Crystal record: Cs2MgCoF6 (P4/mmm)

The starting structure is that of K2MgCuF6 (P4/mmm), with Cu replaced by Co, and K replaced by Cs.

Method
VASP relaxed the atoms and the lattice in PBE+U, with PBE PAW potentials (F, Mg, Co, Cs_sv), a 520 eV cutoff, Gaussian smearing of 0.05 eV, U = 3.32 eV on Co d and 4×4×3 k-points along the computed cell's own vectors. r2SCAN was run once at that geometry, with no U, from the same starting spins. The spins are collinear and spin–orbit coupling is left out, so no moment has an orbital part. An atom's moment is the part within a sphere round it, so the atoms' moments needn't add up to the cell's. In a test, such moments on V to Ni lay typically 0.2 to 0.4 μB from measured ordered moments. In a test, a search of spin orders like the one below ended with antiparallel spins for three in four known antiferromagnets, and with parallel ones for seven in eight ferromagnets.

Computing times, on virtual CPUs of a shared Intel Xeon server
Method | k-points | Work | Runs | Total CPU time
PBE+U (VASP) | 4×4×3 | 1 cell of 20 atoms, relaxed | 9 | 2 h
r2SCAN (VASP) | 4×4×3 | 1 cell of 20 atoms, fixed geometry | 1 | 80 min
A total includes any relaxation, mostly from another method's geometry, and further runs for band edges, spin states, other properties or references, whose cells and meshes can differ.

The PBE+U formation energy is against the pure elements, each relaxed by the same method but with no U on Co. It includes the fitted corrections of Wang et al. (2021) that the Materials Project uses: −0.462 eV for each F and −1.638 eV for each Co. In a test on known compounds, such values lay typically 0.05 eV per atom from measured enthalpies, and over 0.18 in one case of ten. It doesn't show whether the crystal is stable against other compounds.

Structure
The crystal is tetragonal (P4/mmm). Its 20-atom cell in fractional coordinates:
a, b, c = 5.972, 5.972, 8.686 Å; α, β, γ = 90°, 90°, 90°
F 0 0 0.7429
F 0 0 0.2571
F 0.75 0.25 0
F 0.75 0.25 0.5
F 0.75 0.75 0
F 0.75 0.75 0.5
F 0.5 0.5 0.7429
F 0.5 0.5 0.2571
F 0.25 0.75 0
F 0.25 0.75 0.5
F 0.25 0.25 0
F 0.25 0.25 0.5
Mg 0 0 0.5
Mg 0.5 0.5 0.5
Co 0 0 0
Co 0.5 0.5 0
Cs 0.5 0 0.7479
Cs 0.5 0 0.2521
Cs 0 0.5 0.7479
Cs 0 0.5 0.2521

Spin moments in μB, in the same order of atoms:
PBE+U: 0.02 0.02 0.00 0.00 0.00 0.00 −0.02 −0.02 0.00 0.00 0.00 0.00 0.00 0.00 2.78 −2.78 0.00 0.00 0.00 0.00
r2SCAN: 0.02 0.02 0.00 0.00 0.00 0.00 −0.02 −0.02 0.00 0.00 0.00 0.00 0.00 0.00 2.74 −2.74 0.00 0.00 0.00 0.00

Results
Property | Method and value
Net spin moment of the 20-atom cell | PBE+U gives 0.00 μB, r2SCAN gives 0.00 μB
Formation energy | PBE+U gives −3.006 eV/atom
Volume | PBE+U gives 15.49 Å³ per atom

In PBE+U the state given has antiparallel spins that cancel, and a gap at the computed k-points. Its spins started with sizes of 4 μB on Co. The cell was doubled to hold this order. The crystal was first relaxed from a start with parallel spins, and two other patterns of signs were then tried at that geometry. The lower lay 32 meV per atom of Co below the first state, so it was relaxed in its turn and is the one given. The first had parallel spins, with a net moment of 6.00 μB for this cell. An order that wasn't tried may lie lower. The relaxation kept the symmetry of the atoms and their starting spins. Any distortions of under 0.02 Å were then averaged out.